Crystal record: ZrTiV2Pd12 (I4/mmm)

ZrTiV2Pd12 was derived from TiVPd6 (P4/mmm) by replacing 50% of the Ti by Zr in an ordered pattern.

r2SCAN: meta-GGA DFT (VASP), gave the structure
PBEsol: plane-wave DFT (VASP), relaxed for itself
MACE-MPA-0: machine-learned potential, relaxed for itself

Computing times, on virtual CPUs of a shared Intel Xeon server
Method | k-points | One run
r2SCAN (VASP) | 6×6×6 | not given
r2SCAN (GPAW) | 6×6×6 | 35 min on 8 CPUs
PBEsol (VASP) | 6×6×6 | not given
MS-PBEl (VASP) | 6×6×6 | not given
MACE-MPA-0 | n/a | under 1 s on 1 CPU
PBEsol+DMFT (w2dynamics) | 6×6×6 | not given
One run is the wall time to compute the 16-atom cell from scratch, at fixed geometry with those k-points, plus any analysis of its bands, orbitals and charges, which differs between methods. DMFT's k-points and times are for primitive cells, which can have fewer atoms, and one run covers its bands and all the iterations of its loop.

r2SCAN tends to overstate a metal's moments. Bulk ZrTiV2Pd12 was computed with parallel spins. At its relaxed geometry under PBEsol, one antiparallel start ends about 25 meV per magnetic atom higher, and no other order was tried. That test may not hold for r2SCAN, which finds much larger moments.

The crystal is tetragonal (I4/mmm). Its primitive cell in POSCAR format:
ZrTiV2Pd12
1.0
-3.9157 3.9157 0
-3.9157 -3.9157 0
3.9157 0 7.8601
Zr Ti V Pd
1 1 2 12
Direct
0 0 0
0.5 0.5 0
0.2482 0.2482 0.4965
0.7518 0.7518 0.5035
0 0.5 0
0.5 0 0
0.25 0.75 0.5
0.75 0.25 0.5
0.3787 0.8734 0.2521
0.8734 0.3787 0.2521
0.6213 0.1266 0.7479
0.1266 0.6213 0.7479
0.8734 0.8734 0.2521
0.3787 0.3787 0.2521
0.1266 0.1266 0.7479
0.6213 0.6213 0.7479

Property | r2SCAN | PBEsol | MACE-MPA-0
Formation energy (eV/atom) | −0.518 | −0.491 | −0.474
Spin moment per atom (μB) | 0.20 | 0.17 | n/a
Volume per atom (Å³) | 15.06 | 14.62 | 15.39
Bulk modulus (GPa) | n/a | n/a | 178

It has no band gap in r2SCAN, and the states at the Fermi level are mainly V d and Pd d. Dynamical mean-field theory (PBEsol+DMFT in w2dynamics; U = 5.1 eV and J = 0.7 eV on Pd d; U = 3.7 eV and J = 0.57 eV on Ti d; U = 4.9 eV and J = 0.64 eV on V d) describes the paramagnet at 600 K. Such results depend on U and J. The paramagnet is a metal whose carriers scatter strongly off the large moments of V, so no mass enhancement is given. It has unscreened d moments of up to 2.1 μB.

At 0 K, MACE-MPA-0 finds no imaginary vibration in a supercell of 64 atoms. Its r2SCAN energy of mixing from TiVPd6 and ZrVPd6 in the P4/mmm structure is +3 meV/atom.